Crystal record: Mo6Fe11C5 (C2/m)

The starting structure is Materials Project mp-571055.

Method
VASP relaxed the atoms and the lattice in PBE, with PBE PAW potentials (C, Fe_pv, Mo_pv), a 520 eV cutoff, Gaussian smearing of 0.1 eV and 5×5×5 k-points along the computed cell's own vectors. The spins are collinear and spin–orbit coupling is left out, so no moment has an orbital part. An atom's moment is the part within a sphere round it, so the atoms' moments needn't add up to the cell's. In a test, such moments on V to Ni lay typically 0.2 to 0.4 μB from measured ordered moments. In a test, a search of spin orders like the one below ended with antiparallel spins for three in four known antiferromagnets, and with parallel ones for seven in eight ferromagnets.

Computing times, on virtual CPUs of a shared Intel Xeon server
Method | k-points | Work | Runs | Total CPU time
PBE (VASP) | 5×5×5 | 1 cell of 22 atoms, relaxed | 5 | 53 h
A total includes any relaxation, mostly from another method's geometry, and further runs for band edges, spin states, other properties or references, whose cells and meshes can differ.

The PBE formation energy is against the pure elements, each relaxed by the same method, and has no fitted corrections. In a test on known compounds, such values lay typically 0.05 eV per atom from measured enthalpies, and over 0.18 in one case of ten. It doesn't show whether the crystal is stable against other compounds.

Structure
The crystal is monoclinic (C2/m). Its 22-atom cell in extended XYZ format, in Å:
22
Lattice="5.4421 -3.8241 0.0111 5.4421 3.8241 0.0111 -3.3089 0 5.6018" pbc="T T T"
C 2.26 1.975 1.729
C 5.315 1.975 3.895
C 0 0 0
C 5.315 -1.975 3.895
C 2.26 -1.975 1.729
Fe 5.751 1.244 2.129
Fe -0.037 0 4.451
Fe 1.824 -1.244 3.495
Fe 5.751 -1.244 2.129
Fe 7.231 0 3.731
Fe 0.345 0 1.893
Fe 3.788 -2.612 2.812
Fe 7.613 0 1.173
Fe 5.442 0 0.011
Fe 1.824 1.244 3.495
Fe 3.788 2.612 2.812
Mo 4.062 2.303 0.232
Mo 3.514 2.303 5.392
Mo 4.062 -2.303 0.232
Mo 3.208 0 1.615
Mo 3.514 -2.303 5.392
Mo 4.367 0 4.009

Spin moments in μB, in the same order of atoms:
PBE: 0.00 0.00 −0.02 0.00 0.00 −0.49 0.16 −0.49 −0.49 1.76 1.76 1.17 0.16 1.90 −0.49 1.17 −0.08 −0.08 −0.08 −0.03 −0.08 −0.03

Results
Property | Method and value
Net spin moment of the 22-atom cell | PBE gives 5.66 μB
Formation energy | PBE gives −0.016 eV/atom
Volume | PBE gives 10.61 Å³ per atom

In PBE the state given has antiparallel spins that don't cancel, and no gap or one of under 0.1 eV. Its spins started with sizes of 3 μB on Fe. The crystal was first relaxed from a start with parallel spins, and one other pattern of signs was then tried at that geometry. The first state is the one given. The other had antiparallel spins that don't cancel, with a net moment of 4.27 μB for this cell, and lay 9 meV per atom of Fe above it. So small a difference leaves the true order open. The relaxation kept the symmetry of the atoms and their starting spins. Any distortions of under 0.02 Å were then averaged out.